Hf4GeSi7 (C2)

Hf4GeSi7 was derived from Ti4GeSi7 (C2; itself made from TiSi2 by substitution) by replacing Ti by Hf.

The geometry is from PBEsol (GPAW, 550 eV cutoff) under symmetry constraints. Values from the machine-learned potential MACE-MPA-0 follow a separate relaxation.

Computing times, on virtual CPUs of a shared server
Method | k-points | One run
PBEsol (GPAW) | 7×7×4 | 2.3 min on 8 CPUs
r2SCAN (VASP) | 7×7×4 | not given
MACE-MPA-0 | n/a | under 1 s on 1 CPU
One run is the wall time to compute the 12-atom cell from scratch, at fixed geometry with those k-points, plus any analysis of its bands, orbitals and charges, which differs between methods.

The density of states is a broadened average over interpolated bands, and can be 20% or more from the value at the Fermi level itself.

{"space_group": "C2 (No. 5)", "abc_angstrom": [5.038, 8.562, 8.905], "angles": [90, 90.02, 90], "sites": [["Si", "4c", 0.2506, 0.4059, 0.2502], ["Si", "4c", 0.244, 0.0929, 0.2535], ["Si", "2b", 0, 0.1566, 0.5], ["Si", "2b", 0, 0.8438, 0.5], ["Si", "2a", 0, 0.3429, 0], ["Hf", "4c", 0.2494, 0.2507, 0.7486], ["Hf", "2a", 0, 0.0004, 0], ["Hf", "2b", 0, 0.4995, 0.5], ["Ge", "2a", 0, 0.6579, 0]]}

Method | Formation energy (eV/atom) | Volume per atom (Å³) | Bulk modulus (GPa) | Density of states within 0.4 eV of E_F (states/eV per atom)
PBEsol | −0.596 | 16.01 | n/a | 0.32
MACE-MPA-0 | −0.459 | 16.33 | 142 | n/a

It has no band gap in PBEsol, and the states at the Fermi level are mainly Hf d and Si p.

At 0 K, MACE-MPA-0 finds no imaginary vibration in a supercell of 48 atoms.